Computed properties of InGa5Sb6 (P31m)

This crystal was derived from InGa5As6 (P31m; itself made from GaAs by substitution) by replacing As by Sb.

Our DFT code relaxed the cell in r2SCAN, with our DFT code's soft PAW datasets, plane waves to 500 eV, Gaussian smearing of 0.02 eV. That geometry also served for the hybrid HSE06 (our DFT code).

Computing times, on virtual CPUs of a shared AMD EPYC server
Method | k-points | One run
r2SCAN (our DFT code) | 4×4×4 | 92 s on 1 CPU
LAK (VASP) | 4×4×4 | not given
SCAN+rVV10 (VASP) | 4×4×4 | not given
HSE06 (our DFT code) | 2×2×2 | 62 s on 1 CPU
ωB97X (VASP) | 2×2×2 | not given
One run is the wall time to compute the 12-atom cell from scratch, at fixed geometry with those k-points, plus any analysis of its bands, orbitals and charges, which differs between methods.

Spin-orbit coupling is left out of the properties listed below, though the crystal holds Sb. For the thermal conductivity, force constants were fitted to randomly displaced supercells, with k-meshes of their own, for the phonons' Boltzmann equation with three-phonon, four-phonon and isotope scattering. The crystal is perfect, ordered and at its 0 K volume, and conduction and scattering by electrons are left out. With r2SCAN or PBEsol, half of about 90 measured crystals came within a fifth and nine in ten within a factor of 2, not counting the softest and most anharmonic, for which no value is given. Where a gap was too narrow for Born charges, long-range dipole forces are left out, which in tests changed a value by up to about 10%. A random alloy can conduct several times less than an ordered one, and tens of times less if its masses differ widely. A learned potential lacks long-range dipole forces, and is typically 10 to 25% from DFT.

data_InGa5Sb6
_symmetry_space_group_name_H-M 'P31m'
_symmetry_Int_Tables_number 157
_cell_length_a 7.569
_cell_length_b 7.569
_cell_length_c 7.206
_cell_angle_alpha 90
_cell_angle_beta 90
_cell_angle_gamma 120
loop_
_atom_site_label
_atom_site_fract_x
_atom_site_fract_y
_atom_site_fract_z
Ga1 0 0.338 0.9998
Ga2 0.3333 0.6667 0.4999
Sb1 0 0.3497 0.3697
Sb2 0 0 0.8932
Sb3 0.3333 0.6667 0.8706
In1 0 0 0.5011

Property | r2SCAN | HSE06
Band gap (eV) | 0.17 | 0.52
Formation energy (eV/atom) | −0.217 | n/a
Volume per atom (Å³) | 29.80 | n/a
Mean lattice thermal conductivity at 300 K (W/(m K)) | 17.5 | n/a

The r2SCAN gap is so narrow that the bands may be crossed or inverted. ωB97X typically makes a semiconductor's gap 4.2 eV too wide. The hybrid ωB97X in the program VASP disagrees on the band gap, giving 4.47 eV. The machine-learned potential PET-OMAD-S disagrees on the mean lattice thermal conductivity at 300 K, giving 11.2 W/(m K).

At 0 K, r2SCAN finds no imaginary vibration at the zone centre.